Relaxed structures: Mg3HgS4

In Mg3HgS4, every Mg atom was replaced by Be, Zn, Cd or Sn. Each began in the structure of Mg3HgS4, and the atoms and the lattice relaxed within its symmetry.

Mg3HgS4 (Cmmm), relaxed in PBEsol (our DFT code):
{"group": "Cmmm", "cell": {"a": 7.431, "b": 10.577, "c": 3.731}, "sites": [["Hg", "2a", 0, 0, 0], ["Mg", "2b", 0, 0.5, 0], ["Mg", "4f", 0.25, 0.25, 0.5], ["S", "4h", 0.2413, 0.5, 0.5], ["S", "4i", 0, 0.2574, 0]]}

Mg3HgS4 (Cmmm), relaxed in r2SCANh+SOC (our DFT code):
{"group": "Cmmm", "cell": {"a": 7.467, "b": 10.617, "c": 3.741}, "sites": [["Hg", "2a", 0, 0, 0], ["Mg", "2b", 0, 0.5, 0], ["Mg", "4f", 0.25, 0.25, 0.5], ["S", "4h", 0.2402, 0.5, 0.5], ["S", "4i", 0, 0.257, 0]]}

Mg3HgS4 (Cmmm), relaxed in LDA (CP2K):
{"group": "Cmmm", "cell": {"a": 7.396, "b": 10.551, "c": 3.719}, "sites": [["Hg", "2a", 0, 0, 0], ["Mg", "2b", 0, 0.5, 0], ["Mg", "4f", 0.25, 0.25, 0.5], ["S", "4h", 0.2437, 0.5, 0.5], ["S", "4i", 0, 0.2581, 0]]}

Be3HgS4 (Cmmm), unstable to distortion according to a learned potential, relaxed in r2SCAN (our DFT code):
{"group": "Cmmm", "cell": {"a": 7.051, "b": 9.863, "c": 3.414}, "sites": [["Be", "2b", 0, 0.5, 0], ["Be", "4f", 0.25, 0.25, 0.5], ["Hg", "2a", 0, 0, 0], ["S", "4h", 0.2095, 0.5, 0.5], ["S", "4i", 0, 0.2576, 0]]}

Be3HgS4 (Cmmm), unstable to distortion according to a learned potential, relaxed in HSE06 (our DFT code):
{"group": "Cmmm", "cell": {"a": 7.016, "b": 9.787, "c": 3.403}, "sites": [["Be", "2b", 0, 0.5, 0], ["Be", "4f", 0.25, 0.25, 0.5], ["Hg", "2a", 0, 0, 0], ["S", "4h", 0.2104, 0.5, 0.5], ["S", "4i", 0, 0.2594, 0]]}

Zn3HgS4 (Cmmm), unstable to distortion according to a learned potential, relaxed in PBEsol (our DFT code):
{"group": "Cmmm", "cell": {"a": 7.426, "b": 10.176, "c": 3.621}, "sites": [["Hg", "2a", 0, 0, 0], ["S", "4h", 0.2186, 0.5, 0.5], ["S", "4i", 0, 0.245, 0], ["Zn", "2b", 0, 0.5, 0], ["Zn", "4f", 0.25, 0.25, 0.5]]}

Zn3HgS4 (Cmmm), unstable to distortion according to a learned potential, relaxed in r2SCAN (our DFT code):
{"group": "Cmmm", "cell": {"a": 7.552, "b": 10.231, "c": 3.657}, "sites": [["Hg", "2a", 0, 0, 0], ["S", "4h", 0.2162, 0.5, 0.5], ["S", "4i", 0, 0.2429, 0], ["Zn", "2b", 0, 0.5, 0], ["Zn", "4f", 0.25, 0.25, 0.5]]}

Zn3HgS4 (Cmmm), unstable to distortion according to a learned potential, relaxed in HSE06 (our DFT code):
{"group": "Cmmm", "cell": {"a": 7.589, "b": 10.236, "c": 3.668}, "sites": [["Hg", "2a", 0, 0, 0], ["S", "4h", 0.2154, 0.5, 0.5], ["S", "4i", 0, 0.2406, 0], ["Zn", "2b", 0, 0.5, 0], ["Zn", "4f", 0.25, 0.25, 0.5]]}

Cd3HgS4 (Cmmm), unstable to distortion according to a learned potential, relaxed in PBEsol (our DFT code):
{"group": "Cmmm", "cell": {"a": 7.645, "b": 10.935, "c": 3.826}, "sites": [["Cd", "2b", 0, 0.5, 0], ["Cd", "4f", 0.25, 0.25, 0.5], ["Hg", "2a", 0, 0, 0], ["S", "4h", 0.2386, 0, 0.5], ["S", "4i", 0, 0.2666, 0]]}

Cd3HgS4 (Cmmm), unstable to distortion according to a learned potential, relaxed in r2SCAN (our DFT code):
{"group": "Cmmm", "cell": {"a": 7.721, "b": 11.08, "c": 3.862}, "sites": [["Cd", "2b", 0, 0.5, 0], ["Cd", "4f", 0.25, 0.25, 0.5], ["Hg", "2a", 0, 0, 0], ["S", "4h", 0.2386, 0, 0.5], ["S", "4i", 0, 0.2671, 0]]}

Cd3HgS4 (Cmmm), unstable to distortion according to a learned potential, relaxed in r2SCANh+SOC (our DFT code):
{"group": "Cmmm", "cell": {"a": 7.699, "b": 11.074, "c": 3.849}, "sites": [["Cd", "2b", 0, 0.5, 0], ["Cd", "4f", 0.25, 0.25, 0.5], ["Hg", "2a", 0, 0, 0], ["S", "4h", 0.2373, 0, 0.5], ["S", "4i", 0, 0.2674, 0]]}

Cd3HgS4 (Cmmm), unstable to distortion according to a learned potential, relaxed in HSE06 (our DFT code):
{"group": "Cmmm", "cell": {"a": 7.725, "b": 11.083, "c": 3.86}, "sites": [["Cd", "2b", 0, 0.5, 0], ["Cd", "4f", 0.25, 0.25, 0.5], ["Hg", "2a", 0, 0, 0], ["S", "4h", 0.2362, 0, 0.5], ["S", "4i", 0, 0.2682, 0]]}

Sn3HgS4 (Cmmm), unstable to distortion according to a learned potential, relaxed in r2SCAN (our DFT code):
{"group": "Cmmm", "cell": {"a": 8.048, "b": 11.506, "c": 4.064}, "sites": [["Hg", "2a", 0, 0, 0], ["S", "4h", 0.2491, 0, 0.5], ["S", "4i", 0, 0.2517, 0], ["Sn", "2b", 0, 0.5, 0], ["Sn", "4f", 0.25, 0.25, 0.5]]}

Sn3HgS4 (Cmmm), unstable to distortion according to a learned potential, relaxed in HSE06 (our DFT code):
{"group": "Cmmm", "cell": {"a": 8.038, "b": 11.534, "c": 4.06}, "sites": [["Hg", "2a", 0, 0, 0], ["S", "4h", 0.2431, 0, 0.5], ["S", "4i", 0, 0.2509, 0], ["Sn", "2b", 0, 0.5, 0], ["Sn", "4f", 0.25, 0.25, 0.5]]}

Sn3HgS4 (Cmmm), unstable to distortion according to a learned potential, relaxed in LDA (CP2K):
{"group": "Cmmm", "cell": {"a": 7.895, "b": 11.292, "c": 3.989}, "sites": [["Hg", "2a", 0, 0, 0], ["S", "4h", 0.2473, 0, 0.5], ["S", "4i", 0, 0.251, 0], ["Sn", "2b", 0, 0.5, 0], ["Sn", "4f", 0.25, 0.25, 0.5]]}

Cd3HgS4 (Cmmm), held on the lattice of Mg3HgS4, relaxed in PBEsol (our DFT code):
{"group": "Cmmm", "cell": {"a": 7.427, "b": 10.584, "c": 3.731}, "sites": [["Cd", "2b", 0, 0.5, 0], ["Cd", "4f", 0.25, 0.25, 0.5], ["Hg", "2a", 0, 0, 0], ["S", "4h", 0.2446, 0, 0.5], ["S", "4i", 0, 0.2604, 0]]}

Cd3HgS4 (Cmmm), held on the lattice of Mg3HgS4, relaxed in r2SCAN (our DFT code):
{"group": "Cmmm", "cell": {"a": 7.496, "b": 10.618, "c": 3.751}, "sites": [["Cd", "2b", 0, 0.5, 0], ["Cd", "4f", 0.25, 0.25, 0.5], ["Hg", "2a", 0, 0, 0], ["S", "4h", 0.2454, 0, 0.5], ["S", "4i", 0, 0.2595, 0]]}

Cd3HgS4 (Cmmm), held on the lattice of Mg3HgS4, relaxed in HSE06 (our DFT code):
{"group": "Cmmm", "cell": {"a": 7.484, "b": 10.587, "c": 3.744}, "sites": [["Cd", "2b", 0, 0.5, 0], ["Cd", "4f", 0.25, 0.25, 0.5], ["Hg", "2a", 0, 0, 0], ["S", "4h", 0.2445, 0, 0.5], ["S", "4i", 0, 0.2592, 0]]}
